Computed properties of HfZr3Co4Pd4In4 (P-43m)

HfZr3Co4Pd4In4 was derived from HfCoNiIn (F-43m) by replacing 75% of the Hf by Zr in an ordered pattern, then replacing Ni by Pd.

r2SCAN: meta-GGA DFT (our DFT code), gave the structure
HSE06: hybrid DFT (our DFT code), at the r2SCAN geometry
PBEsol: plane-wave DFT (our DFT code), relaxed for itself

Computing times, on virtual CPUs of a shared AMD EPYC server
Method | k-points | One run
r2SCAN (our DFT code) | 5×5×5 | 3.1 min on 1 CPU
r2SCAN (GPAW) | 5×5×5 | not given
PBEsol (our DFT code) | 5×5×5 | 2.1 min on 1 CPU
mBEEF (VASP) | 5×5×5 | not given
HSE06 (our DFT code) | 5×5×5 | 2.6 min on 16 CPUs
PBEsol+DMFT (w2dynamics) | 6×6×6 | not given
One run is the wall time to compute the 16-atom cell from scratch, at fixed geometry with those k-points, plus any analysis of its bands, orbitals and charges, which differs between methods. DMFT's k-points and times are for primitive cells, which can have fewer atoms, and one run covers its bands and all the iterations of its loop.

r2SCAN tends to overstate a metal's moments. HSE06 tends to make a metal's bands too wide and its moments too large, so a GGA is often nearer to measurement. The density of states is a broadened average over interpolated bands, and can be 20% or more from the value at the Fermi level itself. Bulk HfZr3Co4Pd4In4 was computed with parallel spins. At its relaxed geometry under PBEsol, the lower of two antiparallel starts ends within 15 meV per magnetic atom, so the true order is left open. That test may not hold for r2SCAN, which finds much larger moments.

data_HfZr3Co4Pd4In4
_symmetry_space_group_name_H-M 'P-43m'
_symmetry_Int_Tables_number 215
_cell_length_a 6.463
_cell_length_b 6.463
_cell_length_c 6.463
_cell_angle_alpha 90
_cell_angle_beta 90
_cell_angle_gamma 90
loop_
_atom_site_label
_atom_site_fract_x
_atom_site_fract_y
_atom_site_fract_z
Co1 0.2517 0.2517 0.2517
Pd1 0.2518 0.2518 0.7482
In1 0 0.5 0.5
In2 0 0 0
Zr1 0 0 0.5
Hf1 0.5 0.5 0.5

Property | r2SCAN | HSE06 | PBEsol
Formation energy (eV/atom) | −0.521 | n/a | −0.454
Spin moment per atom (μB) | 0.44 | 0.47 | 0.19
Volume per atom (Å³) | 16.88 | n/a | 16.18
Density of states within 0.4 eV of E_F (states/eV per atom) | 0.33 | 0.22 | 0.75

It has no band gap in r2SCAN. It has none in HSE06 either. Dynamical mean-field theory (PBEsol+DMFT in w2dynamics; U = 7.3 eV and J = 0.88 eV on Co d; U = 5.1 eV and J = 0.7 eV on Pd d) describes the paramagnet at 600 K. Such results depend on U and J. The paramagnet is a metal whose quasiparticles are damped, so its mass enhancement is rough. It has a mass enhancement of 2.9 and unscreened d moments of up to 1.1 μB.

At 0 K, the machine-learned potential MACE-MPA-0 finds no imaginary vibration at the zone centre.